Relaxed structures: SnSi3

In SnSi3, one Sn atom in 8 was replaced by Ga, As or Bi. All runs used one cell of 32 atoms, in which the atoms and the lattice relaxed.

SnSi3 (P-4m2), relaxed in revPBE (VASP):
{"group": "P-4m2", "cell": {"a": 4.082, "c": 5.833}, "sites": [["Si", "1b", 0.5, 0.5, 0], ["Si", "2g", 0, 0.5, 0.776], ["Sn", "1d", 0, 0, 0.5]]}

Ga substituting for Sn in SnSi3 (P-4m2), 1 in 8, relaxed in PBEsol (GPAW):
{"group": "I-42m", "cell": {"a": 11.321, "c": 11.455}, "sites": [["Ga", "2a", 0, 0, 0], ["Si", "8i", 0.118, 0.118, 0.8687], ["Si", "8i", 0.1257, 0.1257, 0.3622], ["Si", "16j", 0.0011, 0.2483, 0.7519], ["Si", "16j", 0.1254, 0.3743, 0.638], ["Sn", "2b", 0, 0, 0.5], ["Sn", "4c", 0, 0.5, 0], ["Sn", "8i", 0.2478, 0.2478, 0.9986]]}

Ga substituting for Sn in SnSi3 (P-4m2), 1 in 8, relaxed in revPBE (VASP):
{"group": "I-42m", "cell": {"a": 11.473, "c": 11.637}, "sites": [["Ga", "2a", 0, 0, 0], ["Si", "8i", 0.1174, 0.1174, 0.8687], ["Si", "8i", 0.1257, 0.1257, 0.3614], ["Si", "16j", 0.0009, 0.2481, 0.7521], ["Si", "16j", 0.1254, 0.3741, 0.6389], ["Sn", "2b", 0, 0, 0.5], ["Sn", "4c", 0, 0.5, 0], ["Sn", "8i", 0.2477, 0.2477, 0.9986]]}

As substituting for Sn in SnSi3 (P-4m2), 1 in 8, relaxed in PBEsol (GPAW):
{"group": "I-42m", "cell": {"a": 11.302, "c": 11.452}, "sites": [["As", "2a", 0, 0, 0], ["Si", "8i", 0.12, 0.12, 0.868], ["Si", "8i", 0.1264, 0.1264, 0.3627], ["Si", "16j", 0.0021, 0.2481, 0.2476], ["Si", "16j", 0.1239, 0.3732, 0.6393], ["Sn", "2b", 0, 0, 0.5], ["Sn", "4c", 0, 0.5, 0], ["Sn", "8i", 0.2484, 0.2484, 0.0015]]}

As substituting for Sn in SnSi3 (P-4m2), 1 in 8, relaxed in revPBE (VASP):
{"group": "I-42m", "cell": {"a": 11.459, "c": 11.636}, "sites": [["As", "2a", 0, 0, 0], ["Si", "8i", 0.1199, 0.1199, 0.8669], ["Si", "8i", 0.1264, 0.1264, 0.3619], ["Si", "16j", 0.002, 0.2482, 0.2478], ["Si", "16j", 0.1241, 0.3733, 0.64], ["Sn", "2b", 0, 0, 0.5], ["Sn", "4c", 0, 0.5, 0], ["Sn", "8i", 0.2483, 0.2483, 0.0016]]}

Bi substituting for Sn in SnSi3 (P-4m2), 1 in 8, relaxed in PBEsol (GPAW):
{"group": "I-42m", "cell": {"a": 11.374, "c": 11.546}, "sites": [["Bi", "2a", 0, 0, 0], ["Si", "8i", 0.1252, 0.1252, 0.363], ["Si", "8i", 0.1301, 0.1301, 0.8566], ["Si", "16j", 0.0013, 0.251, 0.2514], ["Si", "16j", 0.1246, 0.3752, 0.1376], ["Sn", "2b", 0, 0, 0.5], ["Sn", "4c", 0, 0.5, 0], ["Sn", "8i", 0.2494, 0.2494, 0.5015]]}

Bi substituting for Sn in SnSi3 (P-4m2), 1 in 8, relaxed in revPBE (VASP):
{"group": "I-42m", "cell": {"a": 11.535, "c": 11.737}, "sites": [["Bi", "2a", 0, 0, 0], ["Si", "8i", 0.1253, 0.1253, 0.3622], ["Si", "8i", 0.1302, 0.1302, 0.8554], ["Si", "16j", 0.001, 0.2511, 0.2516], ["Si", "16j", 0.1245, 0.3751, 0.1384], ["Sn", "2b", 0, 0, 0.5], ["Sn", "4c", 0, 0.5, 0], ["Sn", "8i", 0.2495, 0.2495, 0.5014]]}
